Tetragonal MnCu2Ag2ZnAl2 from first principles

This crystal was derived from MnCu4ZnAl2 (P4/mmm) by making a 2 + 2 superlattice of Cu and Ag (001) planes.

Method
Structure relaxed by PBEsol in the program VASP. Also run on that structure: r2SCAN (GPAW) and MS0 (VASP). Relaxed separately: the machine-learned potential PET-OMat-S.

Computing times, on virtual CPUs of a shared Intel Xeon server
Method | k-points | One run
PBEsol (VASP) | 8×8×3 | not given
r2SCAN (GPAW) | 8×8×3 | 12 min on 8 CPUs
MS0 (VASP) | 8×8×3 | not given
PET-OMat-S | n/a | under 1 s on 1 CPU
PBEsol+DMFT (w2dynamics) | 8×8×4 | not given
One run is the wall time to compute the 16-atom cell from scratch, at fixed geometry with those k-points, plus any analysis of its bands, orbitals and charges, which differs between methods. DMFT's k-points and times are for primitive cells, which can have fewer atoms, and one run covers its bands and all the iterations of its loop.

The formation energy's elemental references include antiferromagnetic fcc Mn. MS0 is the first meta-GGA “made simple”. The density of states is a broadened average over interpolated bands, and can be 20% or more from the value at the Fermi level itself. Bulk MnCu2Ag2ZnAl2 (2 + 2 superlattice) was computed with parallel spins. At its relaxed geometry under PBEsol, one antiparallel start ends about 50 meV per magnetic atom higher, and no other order was tried. The k-mesh alone can make changes of about 3% in the density of states, so its trend here is hardly resolved.

Properties
Property | Method and value
Formation energy (eV/atom) | PBEsol gives −0.067, PET-OMat-S gives −0.083
Spin moment per atom (μB) | PBEsol gives 0.43, r2SCAN gives 0.49, MS0 gives 0.49
Volume per atom (Å³) | PBEsol gives 14.02, PET-OMat-S gives 14.68
Bulk modulus (GPa) | PET-OMat-S gives 104
Density of states within 0.4 eV of E_F (states/eV per atom) | PBEsol gives 0.38, r2SCAN gives 0.31, MS0 gives 0.32

It has no band gap in PBEsol. Dynamical mean-field theory (PBEsol+DMFT in w2dynamics; U = 6 eV and J = 0.76 eV on Mn d) describes the paramagnet at 600 K. Such results depend on U and J. The paramagnet is a bad metal, in which d electrons of Mn scatter too strongly to form quasiparticles, so it has no mass enhancement. It has unscreened d moments of up to 3.4 μB.

Stability
At 0 K, PET-OMat-S finds no imaginary vibration in a supercell of 64 atoms.

Structure
Tetragonal, P4/mmm (No. 123), with a = 4.071 Å, c = 13.539 Å
Al 1a (0, 0, 0), 1b (0, 0, 1/2), 2h (1/2, 1/2, 0.2741)
Mn 2g (0, 0, 0.2757)
Ag 4i (0, 1/2, 0.1356)
Cu 4i (0, 1/2, 0.3886)
Zn 1c (1/2, 1/2, 0), 1d (1/2, 1/2, 1/2)